Relaxed structures: BaPt2Ga2

The outermost plane of Ga on both faces of a (100) film of BaPt2Ga2 was replaced by Al, In or Sn. The film has 20 atoms in its cell. They relaxed, at the in-plane lattice that an earlier step gave it.

A (100) film of BaPt2Ga2, about 9 Å thick, relaxed in PBEsol:
20
Lattice="4.4442 0 0 0 10.3539 0 0 0 19.6668" pbc="T T F"
Ba 2.222 2.344 6.424
Ga 2.222 9.068 6.355
Ga 0 5.325 6.561
Pt 2.222 6.521 6.651
Pt 0 10.13 6.789
Pt 0 3.843 8.648
Pt 2.222 0.051 8.738
Ga 0 1.285 8.748
Ga 2.222 5.158 8.773
Ba 0 7.797 8.752
Ba 2.222 2.557 10.915
Ga 0 5.196 10.894
Ga 2.222 9.069 10.919
Pt 0 10.303 10.929
Pt 2.222 6.511 11.019
Pt 2.222 0.224 12.878
Pt 0 3.833 13.016
Ga 2.222 5.029 13.105
Ba 0 8.01 13.243
Ga 0 1.286 13.312

A (100) film of BaPt2Ga2, about 9 Å thick, with Al for the outermost Ga, relaxed in PBEsol:
20
Lattice="4.4442 0 0 0 10.3539 0 0 0 19.9595" pbc="T T F"
Al 2.222 9.079 6.549
Ba 2.222 2.366 6.566
Ga 0 5.371 6.7
Pt 2.222 6.559 6.81
Pt 0 10.126 6.911
Pt 0 3.851 8.771
Pt 2.222 0.027 8.861
Ga 0 1.273 8.884
Ga 2.222 5.17 8.929
Ba 0 7.797 8.932
Ba 2.222 2.557 11.028
Ga 0 5.184 11.031
Ga 2.222 9.081 11.075
Pt 0 10.327 11.098
Pt 2.222 6.503 11.188
Pt 2.222 0.228 13.048
Pt 0 3.795 13.149
Ga 2.222 4.983 13.26
Al 0 1.275 13.411
Ba 0 7.988 13.393

A (100) film of BaPt2Ga2, about 9 Å thick, with In for the outermost Ga, relaxed in PBEsol:
20
Lattice="4.4442 0 0 0 10.3539 0 0 0 19.9595" pbc="T T F"
In 2.222 8.985 6.188
Ba 2.222 2.335 6.54
Ga 0 5.171 6.705
Pt 2.222 6.3 6.76
Pt 0 10.268 6.916
Ba 0 7.819 8.777
Pt 2.222 0.079 8.88
Ga 0 1.296 8.949
Pt 0 3.812 8.876
Ga 2.222 5.104 8.946
Ga 0 5.25 11.013
Ga 2.222 9.058 11.01
Pt 2.222 6.542 11.083
Pt 0 10.274 11.079
Ba 2.222 2.535 11.182
Pt 2.222 0.086 13.044
Pt 0 4.054 13.2
Ga 2.222 5.183 13.254
Ba 0 8.019 13.419
In 0 1.369 13.772

A (100) film of BaPt2Ga2, about 9 Å thick, with Sn for the outermost Ga, relaxed in PBEsol:
20
Lattice="4.4442 0 0 0 10.3539 0 0 0 19.9595" pbc="T T F"
Sn 2.222 9.043 6.243
Ba 2.222 2.408 6.572
Ga 0 5.216 6.71
Pt 2.222 6.376 6.743
Pt 0 10.243 6.933
Pt 2.222 0.039 8.848
Ba 0 7.774 8.828
Pt 0 3.819 8.87
Ga 2.222 5.112 8.911
Ga 0 1.289 8.957
Ga 0 5.242 11.048
Ga 2.222 9.065 11.002
Ba 2.222 2.58 11.132
Pt 2.222 6.535 11.089
Pt 0 10.315 11.111
Pt 2.222 0.111 13.027
Pt 0 3.978 13.217
Ga 2.222 5.138 13.249
Ba 0 7.946 13.387
Sn 0 1.311 13.716
